Hf2TeS3 (P-3m1)

This crystal was built from HfS2 (P-3m1) by replacing 25% of the S by Te in an ordered pattern.

Structure relaxed by r2SCAN+D3(BJ) in our DFT code. Also run on that structure: the hybrid HSE06+D3(BJ) (our DFT code) and TM (VASP). Relaxed separately: rVV10 (our DFT code).

Computing times, on virtual CPUs of a shared AMD EPYC server
Method | k-points | One run
r2SCAN+D3(BJ) (our DFT code) | 5×5×5 | 91 s on 1 CPU
r2SCAN+D3(BJ) (VASP) | 5×5×5 | not given
rVV10 (our DFT code) | 5×5×5 | 56 s on 1 CPU
TM (VASP) | 5×5×5 | not given
HISS (our DFT code) | 5×5×5 | 8.5 min on 8 CPUs
HSE06+D3(BJ) (our DFT code) | 5×5×5 | 4.4 min on 8 CPUs
One run is the wall time to compute the 12-atom cell from scratch, at fixed geometry with those k-points, plus any analysis of its bands, orbitals and charges, which differs between methods.

Spin-orbit coupling is left out of the properties listed below, though the crystal holds Te. The formation energy's elemental references include the S8 molecule. TM is Tao and Mo's meta-GGA, which comes from an expansion of the density matrix. TM typically makes a semiconductor's gap 1.0 eV too narrow.

The crystal is trigonal (P-3m1). Its primitive cell in fractional coordinates:
a, b, c = 6.323, 7.4, 7.4 Å; α, β, γ = 60°, 90°, 90°
Te 0.6991 0.8333 0.8333
Te 0.3009 0.1667 0.1667
S 0.7801 0.8345 0.3327
S 0.7801 0.3327 0.8345
S 0.7801 0.3327 0.3327
S 0.2199 0.1655 0.6673
S 0.2199 0.6673 0.6673
S 0.2199 0.6673 0.1655
Hf 0 0 0
Hf 0 0 0.5
Hf 0 0.5 0
Hf 0 0.5 0.5

Property | r2SCAN+D3(BJ) | HSE06+D3(BJ) | rVV10 | TM
Band gap (eV) | 0.36 | 0.71 | 0.10 | 0.18
Formation energy (eV/atom) | −1.645 | n/a | −1.444 | n/a
Volume per atom (Å³) | 24.99 | n/a | 25.37 | n/a

In r2SCAN+D3(BJ) the gap is indirect; the valence edge is mainly Te p and S p; the conduction edge is mainly Hf d. The hybrid HISS in our DFT code disagrees on the band gap, giving 1.01 eV.

Its r2SCAN+D3(BJ) energy of mixing from HfS2 and HfTe2 in the P-3m1 structure is +21 meV/atom.